Relaxed structures: Zr2WMo3

In Zr2WMo3, one W atom in 4 was replaced by Ti or Nb. All runs used one cell of 24 atoms, in which the atoms and the lattice relaxed.

Zr2WMo3 (R-3m), relaxed in r2SCAN+SOC (our DFT code):
{"group": "R-3m", "cell": {"a": 5.362, "c": 13.224}, "sites": [["Mo", "9d", 0, 0.5, 0.5], ["W", "3a", 0, 0, 0], ["Zr", "6c", 0, 0, 0.375]]}

Zr2WMo3 (R-3m), relaxed in HISS (our DFT code):
{"group": "R-3m", "cell": {"a": 5.335, "c": 13.186}, "sites": [["Mo", "9d", 0, 0.5, 0.5], ["W", "3a", 0, 0, 0], ["Zr", "6c", 0, 0, 0.375]]}

Zr2WMo3 (R-3m), relaxed in HSE06 (our DFT code):
{"group": "R-3m", "cell": {"a": 5.339, "c": 13.191}, "sites": [["Mo", "9d", 0, 0.5, 0.5], ["W", "3a", 0, 0, 0], ["Zr", "6c", 0, 0, 0.3751]]}

Ti substituting for W in Zr2WMo3 (R-3m), 1 in 4, relaxed in r2SCAN (our DFT code):
{"group": "R-3m", "cell": {"a": 10.701, "c": 13.293}, "sites": [["Mo", "18g", 0, 0.2507, 0.5], ["Mo", "18h", 0.0829, 0.1658, 0.1676], ["Ti", "3a", 0, 0, 0], ["W", "9e", 0, 0.5, 0], ["Zr", "6c", 0, 0, 0.376], ["Zr", "18h", 0.0013, 0.5006, 0.3751]]}

Ti substituting for W in Zr2WMo3 (R-3m), 1 in 4, relaxed in PBEsol (Quantum ESPRESSO):
{"group": "R-3m", "cell": {"a": 10.606, "c": 13.181}, "sites": [["Mo", "18g", 0, 0.2507, 0.5], ["Mo", "18h", 0.0828, 0.1657, 0.1671], ["Ti", "3a", 0, 0, 0], ["W", "9e", 0, 0.5, 0], ["Zr", "6c", 0, 0, 0.376], ["Zr", "18h", 0.0013, 0.5007, 0.3752]]}

Ti substituting for W in Zr2WMo3 (R-3m), 1 in 4, relaxed in r2SCAN+SOC (our DFT code):
{"group": "R-3m", "cell": {"a": 10.7, "c": 13.296}, "sites": [["Mo", "18g", 0, 0.2506, 0.5], ["Mo", "18h", 0.0829, 0.1658, 0.1676], ["Ti", "3a", 0, 0, 0], ["W", "9e", 0, 0.5, 0], ["Zr", "6c", 0, 0, 0.376], ["Zr", "18h", 0.0013, 0.5006, 0.3751]]}

Ti substituting for W in Zr2WMo3 (R-3m), 1 in 4, relaxed in HISS (our DFT code):
{"group": "R-3m", "cell": {"a": 10.644, "c": 13.255}, "sites": [["Mo", "18g", 0, 0.2505, 0.5], ["Mo", "18h", 0.0828, 0.1656, 0.1679], ["Ti", "3a", 0, 0, 0], ["W", "9e", 0, 0.5, 0], ["Zr", "6c", 0, 0, 0.3756], ["Zr", "18h", 0.0012, 0.5006, 0.3752]]}

Ti substituting for W in Zr2WMo3 (R-3m), 1 in 4, relaxed in HSE06 (our DFT code):
{"group": "R-3m", "cell": {"a": 10.655, "c": 13.263}, "sites": [["Mo", "18g", 0, 0.2506, 0.5], ["Mo", "18h", 0.0828, 0.1656, 0.1677], ["Ti", "3a", 0, 0, 0], ["W", "9e", 0, 0.5, 0], ["Zr", "6c", 0, 0, 0.3758], ["Zr", "18h", 0.0012, 0.5006, 0.3751]]}

Nb substituting for W in Zr2WMo3 (R-3m), 1 in 4, relaxed in r2SCAN (our DFT code):
{"group": "R-3m", "cell": {"a": 10.732, "c": 13.279}, "sites": [["Mo", "18g", 0, 0.25, 0.5], ["Mo", "18h", 0.0835, 0.167, 0.1682], ["Nb", "3a", 0, 0, 0], ["W", "9e", 0, 0.5, 0], ["Zr", "6c", 0, 0, 0.3758], ["Zr", "18h", 0.0019, 0.501, 0.375]]}

Nb substituting for W in Zr2WMo3 (R-3m), 1 in 4, relaxed in PBEsol (Quantum ESPRESSO):
{"group": "R-3m", "cell": {"a": 10.635, "c": 13.174}, "sites": [["Mo", "18g", 0, 0.25, 0.5], ["Mo", "18h", 0.0834, 0.1669, 0.1679], ["Nb", "3a", 0, 0, 0], ["W", "9e", 0, 0.5, 0], ["Zr", "6c", 0, 0, 0.3758], ["Zr", "18h", 0.0019, 0.5009, 0.3752]]}

Nb substituting for W in Zr2WMo3 (R-3m), 1 in 4, relaxed in r2SCAN+SOC (our DFT code):
{"group": "R-3m", "cell": {"a": 10.731, "c": 13.284}, "sites": [["Mo", "18g", 0, 0.25, 0.5], ["Mo", "18h", 0.0835, 0.167, 0.1681], ["Nb", "3a", 0, 0, 0], ["W", "9e", 0, 0.5, 0], ["Zr", "6c", 0, 0, 0.3758], ["Zr", "18h", 0.002, 0.501, 0.3751]]}

Nb substituting for W in Zr2WMo3 (R-3m), 1 in 4, relaxed in HISS (our DFT code):
{"group": "R-3m", "cell": {"a": 10.677, "c": 13.241}, "sites": [["Mo", "18g", 0, 0.2501, 0.5], ["Mo", "18h", 0.0835, 0.167, 0.1682], ["Nb", "3a", 0, 0, 0], ["W", "9e", 0, 0.5, 0], ["Zr", "6c", 0, 0, 0.3757], ["Zr", "18h", 0.0019, 0.501, 0.375]]}

Nb substituting for W in Zr2WMo3 (R-3m), 1 in 4, relaxed in HSE06 (our DFT code):
{"group": "R-3m", "cell": {"a": 10.687, "c": 13.245}, "sites": [["Mo", "18g", 0, 0.2501, 0.5], ["Mo", "18h", 0.0835, 0.1669, 0.1681], ["Nb", "3a", 0, 0, 0], ["W", "9e", 0, 0.5, 0], ["Zr", "6c", 0, 0, 0.3758], ["Zr", "18h", 0.0019, 0.5009, 0.375]]}
